Relaxed structures: ScInO3

Biaxial strain was applied to ScInO3 in the (10-10) plane. Positive strain is tensile. Indices refer to the conventional cell of the ordered crystal (P63/mmc). The atoms and the rest of the lattice relaxed, so that the only stress is the imposed one.

ScInO3 (P63/mmc), -3% biaxial strain in the (10-10) plane, relaxed in PBEsol (VASP):
{"group": "Cmcm", "cell": {"a": 3.328, "b": 6.127, "c": 12.159}, "sites": [["In", "4a", 0, 0, 0], ["O", "4c", 0, 0.0142, 0.25], ["O", "8f", 0, 0.3332, 0.0804], ["Sc", "4c", 0, 0.34, 0.25]]}

ScInO3 (P63/mmc), -1.5% biaxial strain in the (10-10) plane, relaxed in PBEsol (VASP):
{"group": "Cmcm", "cell": {"a": 3.38, "b": 6.034, "c": 12.347}, "sites": [["In", "4a", 0, 0, 0], ["O", "4c", 0, 0.0074, 0.25], ["O", "8f", 0, 0.3333, 0.0811], ["Sc", "4c", 0, 0.3368, 0.25]]}

ScInO3 (P63/mmc), +1.5% biaxial strain in the (10-10) plane, relaxed in PBEsol (VASP):
{"group": "Cmcm", "cell": {"a": 3.483, "b": 5.855, "c": 12.723}, "sites": [["In", "4a", 0, 0, 0], ["O", "4c", 0, 0.0077, 0.75], ["O", "8f", 0, 0.3332, 0.0824], ["Sc", "4c", 0, 0.3298, 0.25]]}

ScInO3 (P63/mmc), +3% biaxial strain in the (10-10) plane, relaxed in PBEsol (VASP):
{"group": "Cmcm", "cell": {"a": 3.534, "b": 5.769, "c": 12.911}, "sites": [["In", "4a", 0, 0, 0], ["O", "4c", 0, 0.0157, 0.75], ["O", "8f", 0, 0.3329, 0.0829], ["Sc", "4c", 0, 0.3262, 0.25]]}

ScInO3 (P63/mmc), +3% biaxial strain in the (10-10) plane, other dimensions held, relaxed in PBEsol (VASP):
{"group": "Cmcm", "cell": {"a": 3.534, "b": 5.943, "c": 12.911}, "sites": [["In", "4a", 0, 0, 0], ["O", "4c", 0, 0.008, 0.75], ["O", "8f", 0, 0.3321, 0.0822], ["Sc", "4c", 0, 0.3291, 0.25]]}
